Relaxed structures: LaMnSi2

Biaxial strain was applied to LaMnSi2 in the (100) plane. Positive strain is tensile. The atoms and the rest of the lattice relaxed, so that the only stress is the imposed one.

LaMnSi2 (Cmcm), -1% biaxial strain in the (100) plane, spin-polarized, relaxed in PBEsol (VASP):
{"group": "Cmcm", "cell": {"a": 4.145, "b": 17.34, "c": 3.952}, "sites": [["La", "4c", 0, 0.1031, 0.25], ["Mn", "4c", 0, 0.2485, 0.75], ["Si", "4c", 0, 0.3196, 0.25], ["Si", "4c", 0, 0.463, 0.25]]}

LaMnSi2 (Cmcm), -2% biaxial strain in the (100) plane, spin-polarized, relaxed in PBEsol (VASP):
{"group": "Cmcm", "cell": {"a": 4.182, "b": 17.164, "c": 3.912}, "sites": [["La", "4c", 0, 0.1029, 0.25], ["Mn", "4c", 0, 0.2476, 0.75], ["Si", "4c", 0, 0.3196, 0.25], ["Si", "4c", 0, 0.4627, 0.25]]}

LaMnSi2 (Cmcm), -3% biaxial strain in the (100) plane, spin-polarized, relaxed in PBEsol (VASP):
{"group": "Cmcm", "cell": {"a": 4.22, "b": 16.989, "c": 3.872}, "sites": [["La", "4c", 0, 0.1026, 0.25], ["Mn", "4c", 0, 0.2467, 0.75], ["Si", "4c", 0, 0.3196, 0.25], ["Si", "4c", 0, 0.4624, 0.25]]}

LaMnSi2 (Cmcm), -3% biaxial strain in the (100) plane, other dimensions held, spin-polarized, relaxed in PBEsol (VASP):
{"group": "Cmcm", "cell": {"a": 4.108, "b": 16.989, "c": 3.872}, "sites": [["La", "4c", 0, 0.1029, 0.25], ["Mn", "4c", 0, 0.2477, 0.75], ["Si", "4c", 0, 0.3203, 0.25], ["Si", "4c", 0, 0.4628, 0.25]]}
